ZrSnTe4 (I-4)

This crystal was derived from TiSnTe4 (I-4; itself made from SnS2 by substitution) by replacing Ti by Zr.

Structure relaxed by r2SCAN in our DFT code. Also run on that structure: the hybrid HSE06 (VASP) and the hybrid HISS+SOC (our DFT code). Relaxed separately: PBEsol (our DFT code).

Computing times, on virtual CPUs of a shared AMD EPYC server
Method | k-points | One run
r2SCAN (our DFT code) | 6×6×6 | 81 s on 1 CPU
PBEsol (our DFT code) | 6×6×6 | 49 s on 1 CPU
MS2 (VASP) | 6×6×6 | not given
LMBJ (VASP) | 6×6×6 | not given
HSE06 (VASP) | 3×3×3 | not given
HISS+SOC (our DFT code) | 3×3×3 | 2 min on 4 CPUs
One run is the wall time to compute the 6-atom cell from scratch, at fixed geometry with those k-points, plus any analysis of its bands, orbitals and charges, which differs between methods.

HISS is a doubly range-separated hybrid on PBE, with exact exchange only at middle range.

data_ZrSnTe4
_symmetry_space_group_name_H-M 'I-4'
_symmetry_Int_Tables_number 82
_cell_length_a 6.407
_cell_length_b 6.407
_cell_length_c 11.773
_cell_angle_alpha 90
_cell_angle_beta 90
_cell_angle_gamma 90
loop_
_atom_site_label
_atom_site_fract_x
_atom_site_fract_y
_atom_site_fract_z
Zr1 0 0 0
Sn1 0 0.5 0.25
Te1 0.2684 0.2568 0.1196

Zr has 4 Te at 2.77 Å; Sn has 4 Te at 2.78 Å.

Band gap (eV): r2SCAN gives 0.51, HSE06 gives 0.83, PBEsol gives 0.13, HISS+SOC gives 0.96
Formation energy (eV/atom): r2SCAN gives −0.406, PBEsol gives −0.219
Volume per atom (Å³): r2SCAN gives 40.28, PBEsol gives 36.02
Bulk modulus (GPa): PBEsol gives 15
Harmonic-mean electron mass (m_e): r2SCAN gives 0.620
Harmonic-mean hole mass (m_e): r2SCAN gives 0.53
Shear modulus (GPa): PBEsol gives 4
Debye temperature from elasticity (K): PBEsol gives 89

In r2SCAN the gap is indirect; the valence edge is mainly Te p; the conduction edge is mainly Te p and Zr d. The machine-learned potential PET-OMAD-S disagrees on the Debye temperature from elasticity, giving 115 K.

At 0 K, r2SCAN finds no imaginary vibration at the zone centre, though PBEsol finds a vibration that is very soft or unstable.